Relaxed structures: Ta2S

The amount of V in a sheet of Ta2S was varied, by putting it in place of one Ta atom (13-fold site) in cells of 24, 12 and 6 atoms. In each cell the atoms and the in-plane lattice relaxed.

A sheet of Ta2S, relaxed in LDA (GPAW):
6
Lattice="-3.277 0 0 0 -3.277 0 0 0 20.035" pbc="T T F"
S 0 -1.639 6.609
Ta -1.639 0 7.617
Ta 0 -1.639 9.275
Ta -1.639 0 10.76
Ta 0 -1.639 12.418
S -1.639 0 13.426

A sheet of Ta2S, relaxed in r2SCAN+D3(BJ)-ATM (our DFT code):
6
Lattice="-3.3107 0 0 0 -3.3107 0 0 0 20.035" pbc="T T F"
S 0 -1.655 6.556
Ta -1.655 0 7.59
Ta 0 -1.655 9.255
Ta -1.655 0 10.78
Ta 0 -1.655 12.445
S -1.655 0 13.479

V substituting for Ta (13-fold site) in a sheet of Ta2S, 6.25% V, relaxed in r2SCAN (our DFT code) (doubtful: the cells may be in different spin or electronic states, so their differences needn't come from the stated change):
24
Lattice="-6.612 0 0 0 -6.612 0 0 0 20.035" pbc="T T F"
S 0 -1.653 6.529
S -3.306 -4.959 6.566
S 0 -4.959 6.552
S -3.306 -1.653 6.552
Ta -4.961 -3.304 7.584
Ta -1.651 -3.304 7.584
Ta -4.961 -0.002 7.584
Ta -1.651 -0.002 7.584
Ta 0 -1.653 9.233
Ta -3.306 -4.959 9.274
Ta 0 -4.959 9.26
Ta -3.306 -1.653 9.26
Ta -4.973 -3.293 10.8
Ta -1.64 -3.293 10.8
Ta -4.973 -0.013 10.8
Ta -1.64 -0.013 10.8
V 0 -1.653 12.363
Ta -3.306 -4.959 12.513
Ta 0 -4.959 12.476
Ta -3.306 -1.653 12.476
S -4.976 -3.289 13.457
S -1.636 -3.289 13.457
S -4.976 -0.017 13.457
S -1.636 -0.017 13.457

V substituting for Ta (13-fold site) in a sheet of Ta2S, 6.25% V, relaxed in PBEsol (our DFT code):
24
Lattice="-6.5725 0 0 0 -6.5725 0 0 0 20.035" pbc="T T F"
S -3.286 -4.929 6.592
S 0 -4.929 6.577
S -3.286 -1.643 6.577
S 0 -1.643 6.559
Ta -4.931 -3.285 7.601
Ta -1.642 -3.285 7.601
Ta -4.931 -0.001 7.601
Ta -1.642 -0.001 7.601
Ta 0 -1.643 9.249
Ta -3.286 -4.929 9.287
Ta 0 -4.929 9.271
Ta -3.286 -1.643 9.271
Ta -4.943 -3.273 10.787
Ta -1.63 -3.273 10.787
Ta -4.943 -0.013 10.787
Ta -1.63 -0.013 10.787
V 0 -1.643 12.351
Ta -3.286 -4.929 12.494
Ta 0 -4.929 12.455
Ta -3.286 -1.643 12.455
S -4.954 -3.262 13.432
S -1.619 -3.262 13.432
S -4.954 -0.024 13.432
S -1.619 -0.024 13.432

V substituting for Ta (13-fold site) in a sheet of Ta2S, 6.25% V, relaxed in r2SCAN+D3(BJ)-ATM (our DFT code) (doubtful: the cells may be in different spin or electronic states, so their differences needn't come from the stated change):
24
Lattice="-6.5942 0 0 0 -6.5942 0 0 0 20.035" pbc="T T F"
S 0 -1.649 6.534
S -3.297 -4.946 6.571
S 0 -4.946 6.556
S -3.297 -1.649 6.556
Ta -4.947 -3.295 7.588
Ta -1.647 -3.295 7.588
Ta -4.947 -0.002 7.588
Ta -1.647 -0.002 7.588
Ta 0 -1.649 9.235
Ta -3.297 -4.946 9.277
Ta 0 -4.946 9.262
Ta -3.297 -1.649 9.262
Ta -4.959 -3.284 10.798
Ta -1.635 -3.284 10.798
Ta -4.959 -0.013 10.798
Ta -1.635 -0.013 10.798
V 0 -1.649 12.358
Ta -3.297 -4.946 12.509
Ta 0 -4.946 12.471
Ta -3.297 -1.649 12.471
S -4.964 -3.278 13.453
S -1.63 -3.278 13.453
S -4.964 -0.019 13.453
S -1.63 -0.019 13.453

V substituting for Ta (13-fold site) in a sheet of Ta2S, 12.5% V, spin-polarized, relaxed in r2SCAN (our DFT code):
12
Lattice="3.2995 -3.2995 0 3.2995 3.2995 0 0 0 20.035" pbc="T T F"
S 3.3 -1.65 6.541
S 3.3 1.65 6.549
Ta 1.65 0 7.573
Ta 4.949 0 7.573
Ta 3.3 1.65 9.248
Ta 3.3 -1.65 9.259
Ta 1.65 0 10.8
Ta 4.949 0 10.8
Ta 3.3 -1.65 12.501
V 3.3 1.65 12.524
S 1.65 0 13.421
S 4.949 0 13.421

V substituting for Ta (13-fold site) in a sheet of Ta2S, 12.5% V, spin-polarized, relaxed in PBEsol (our DFT code) (doubtful):
12
Lattice="3.2688 -3.2688 0 3.2688 3.2688 0 0 0 20.035" pbc="T T F"
S 3.269 -1.634 6.57
S 3.269 1.634 6.565
Ta 1.634 0 7.591
Ta 4.903 0 7.591
Ta 3.269 -1.634 9.274
Ta 3.269 1.634 9.265
Ta 1.634 0 10.805
Ta 4.903 0 10.805
V 3.269 1.634 12.433
Ta 3.269 -1.634 12.477
S 1.634 0 13.417
S 4.903 0 13.417

V substituting for Ta (13-fold site) in a sheet of Ta2S, 12.5% V, spin-polarized, relaxed in r2SCAN+D3(BJ)-ATM (our DFT code):
12
Lattice="3.2904 -3.2904 0 3.2904 3.2904 0 0 0 20.035" pbc="T T F"
S 3.29 -1.645 6.548
S 3.29 1.645 6.555
Ta 1.645 0 7.576
Ta 4.936 0 7.576
Ta 3.29 1.645 9.25
Ta 3.29 -1.645 9.261
Ta 1.645 0 10.799
Ta 4.936 0 10.799
Ta 3.29 -1.645 12.498
V 3.29 1.645 12.513
S 1.645 0 13.418
S 4.936 0 13.418

V substituting for Ta (13-fold site) in a sheet of Ta2S, 25% V, spin-polarized, relaxed in r2SCAN (our DFT code):
6
Lattice="-3.2708 0 0 0 -3.2708 0 0 0 20.035" pbc="T T F"
S 0 -1.635 6.508
Ta -1.635 0 7.58
Ta 0 -1.635 9.251
Ta -1.635 0 10.844
V 0 -1.635 12.524
S -1.635 0 13.398

V substituting for Ta (13-fold site) in a sheet of Ta2S, 25% V, spin-polarized, relaxed in PBEsol (our DFT code):
6
Lattice="-3.2373 0 0 0 -3.2373 0 0 0 20.035" pbc="T T F"
S 0 -1.619 6.531
Ta -1.619 0 7.599
Ta 0 -1.619 9.269
Ta -1.619 0 10.842
V 0 -1.619 12.478
S -1.619 0 13.386

V substituting for Ta (13-fold site) in a sheet of Ta2S, 25% V, spin-polarized, relaxed in LDA (GPAW) (doubtful):
6
Lattice="-3.2161 0 0 0 -3.2161 0 0 0 20.035" pbc="T T F"
S 0 -1.608 6.567
Ta -1.608 0 7.624
Ta 0 -1.608 9.281
Ta -1.608 0 10.828
V 0 -1.608 12.463
S -1.608 0 13.342

V substituting for Ta (13-fold site) in a sheet of Ta2S, 25% V, spin-polarized, relaxed in r2SCAN+D3(BJ)-ATM (our DFT code):
6
Lattice="-3.2604 0 0 0 -3.2604 0 0 0 20.035" pbc="T T F"
S 0 -1.63 6.511
Ta -1.63 0 7.584
Ta 0 -1.63 9.253
Ta -1.63 0 10.844
V 0 -1.63 12.518
S -1.63 0 13.396
